Computed properties of Sr3Zn3CdIn2Ga6 (C2)

This crystal was built from SrZnInGa2 (Imm2) by replacing 33.3% of the In by Cd in an ordered pattern.

How was it computed?
We optimised the atoms and lattice with plane-wave r2SCAN in VASP, keeping the symmetry. For comparison we relaxed it with PBEsol (Quantum ESPRESSO) and the machine-learned potential PET-MAD-S 1.6.

Computing times, on virtual CPUs of a shared Intel Xeon server
Method | k-points | One run
r2SCAN (VASP) | 6×6×4 | not given
PBEsol (Quantum ESPRESSO) | 6×6×4 | 8.7 min on 16 CPUs
PET-MAD-S 1.6 | n/a | under 1 s on 1 CPU
One run is the wall time to compute the 15-atom cell from scratch, at fixed geometry with those k-points, plus any analysis of its bands, orbitals and charges, which differs between methods.

The density of states is a broadened average over interpolated bands, and can be 20% or more from the value at the Fermi level itself.

Where are the atoms?
The crystal is monoclinic (C2). Its primitive cell in extended XYZ format, in Å:
15
Lattice="-4.3947 -4.4231 0 2.1974 2.2116 5.6571 -8.8106 4.4443 0" pbc="T T T"
Zn -4.382 0.006 4.395
Zn -4.409 4.437 4.394
Zn -0.02 0.001 4.395
Ga -2.206 -2.201 1.227
Ga -6.591 -2.215 1.227
Ga -6.606 2.226 1.222
Ga -4.398 -2.208 2.849
Ga -4.385 2.207 2.845
Ga -8.827 2.245 2.845
Sr -11.01 2.23 5.647
Sr -2.203 2.221 5.647
Sr -6.606 2.226 5.647
Cd -2.201 0.004 2.834
In -6.598 0.011 2.844
In -6.614 4.44 2.844

What does the calculation predict?
Property | r2SCAN | PBEsol | PET-MAD-S 1.6
Formation energy (eV/atom) | −0.413 | −0.370 | −0.440
Volume per atom (Å³) | 22.06 | 21.42 | 21.95
Bulk modulus (GPa) | n/a | n/a | 52
Density of states within 0.4 eV of E_F (states/eV per atom) | 0.31 | 0.33 | n/a

It has no band gap in r2SCAN.

What is known of its stability?
At 0 K, PET-MAD-S 1.6 finds no imaginary vibration in a supercell of 60 atoms.